Relaxed structures: CsCdF3

In CsCdF3, every Cs atom was replaced by K or Rb. Each began in the structure of CsCdF3, and the atoms and the lattice relaxed within its symmetry.

RbCdF3 (Pm-3m), held on the lattice of CsCdF3, relaxed in PBEsol (VASP):
{"group": "Pm-3m", "cell": {"a": 4.471}, "sites": [["Cd", "1b", 0.5, 0.5, 0.5], ["F", "3c", 0, 0.5, 0.5], ["Rb", "1a", 0, 0, 0]]}
